Computed properties of WCo2Ni (I-4m2)

The starting structure is a calculated one from the Alexandria database (agm003176492).

Structure relaxed by r2SCAN in the program VASP. Also run on that structure: r2SCAN-L (VASP). Relaxed separately: PBEsol (VASP) and the machine-learned potential SevenNet-l3i5.

Computing times, on virtual CPUs of a shared Intel Xeon server
Method | k-points | One run
r2SCAN (VASP) | 15×15×15 | not given
r2SCAN (GPAW) | 15×15×15 | 14 min on 8 CPUs
PBEsol (VASP) | 15×15×15 | not given
r2SCAN-L (VASP) | 15×15×15 | not given
RPA@PBEsol (VASP) | n/a | not given
SevenNet-l3i5 | n/a | under 1 s on 1 CPU
PBEsol+DMFT (w2dynamics) | 18×18×18 | not given
One run is the wall time to compute the 4-atom cell from scratch, at fixed geometry with those k-points, plus any analysis of its bands, orbitals and charges, which differs between methods. The RPA's time for a cell covers about twenty starts of its program, on the primitive cell and several k-meshes, which count as one run. DMFT's k-points and times are for primitive cells, which can have fewer atoms, and one run covers its bands and all the iterations of its loop.

r2SCAN tends to overstate a metal's moments. The Fermi velocity is from interpolated bands, which at times puts it 10 to 20% too low. r2SCAN-L is an orbital-free form of r2SCAN, which takes the density's Laplacian in place of the kinetic energy density. The density of states is a broadened average over interpolated bands, and can be 20% or more from the value at the Fermi level itself. Bulk WCo2Ni was computed with parallel spins. At its relaxed geometry under PBEsol, one antiparallel start ends within 15 meV per magnetic atom, so the true order is left open. That test may not hold for r2SCAN, which finds much larger moments.

Tetragonal, I-4m2 (No. 119), with a = 3.590 Å, c = 7.258 Å
Co 2b (0, 0, 1/2), 2d (1/2, 0, 1/4)
Ni 2c (0, 1/2, 1/4)
W 2a (0, 0, 0)

Property | Method and value
Formation energy (eV/atom) | r2SCAN gives 0.065, PBEsol gives −0.062, SevenNet-l3i5 gives −0.134
Spin moment per atom (μB) | r2SCAN gives 0.58, PBEsol gives 0.24, r2SCAN-L gives 0.41
Volume per atom (Å³) | r2SCAN gives 11.69, PBEsol gives 11.35, SevenNet-l3i5 gives 11.92
Bulk modulus (GPa) | SevenNet-l3i5 gives 272
Density of states at E_F (states/eV per atom) | r2SCAN gives 0.70, PBEsol gives 1.12, r2SCAN-L gives 0.94
Mean Fermi velocity (10⁵ m/s) | r2SCAN gives 2.6, PBEsol gives 1.9, r2SCAN-L gives 2.1

It has no band gap in r2SCAN, and the states at the Fermi level are mainly Co d and W d. Dynamical mean-field theory (PBEsol+DMFT in w2dynamics; U = 7.3 eV and J = 0.88 eV on Co d; U = 8.5 eV and J = 0.93 eV on Ni d) describes the paramagnet at 600 K. Such results depend on U and J. The paramagnet is a Fermi liquid. It has a mass enhancement of 1.6 and no large unscreened d moment.

At 0 K, SevenNet-l3i5 finds it unstable, with imaginary vibration in a supercell of 32 atoms (down to 29i cm⁻¹). In r2SCAN it is unstable against its elements. The RPA's numerical error is about 5 meV per atom in a crystal with a clear gap and 15 in one without (40 in a magnetic metal), or at times three times that, so it doesn't resolve smaller differences. Its formation energies count from magnetic elements whose own energies can be 0.1 to 0.2 eV per atom off. In RPA@PBEsol (VASP), at the r2SCAN geometry and so with some strain energy, this crystal's formation energy from the elements is 0.050 eV/atom.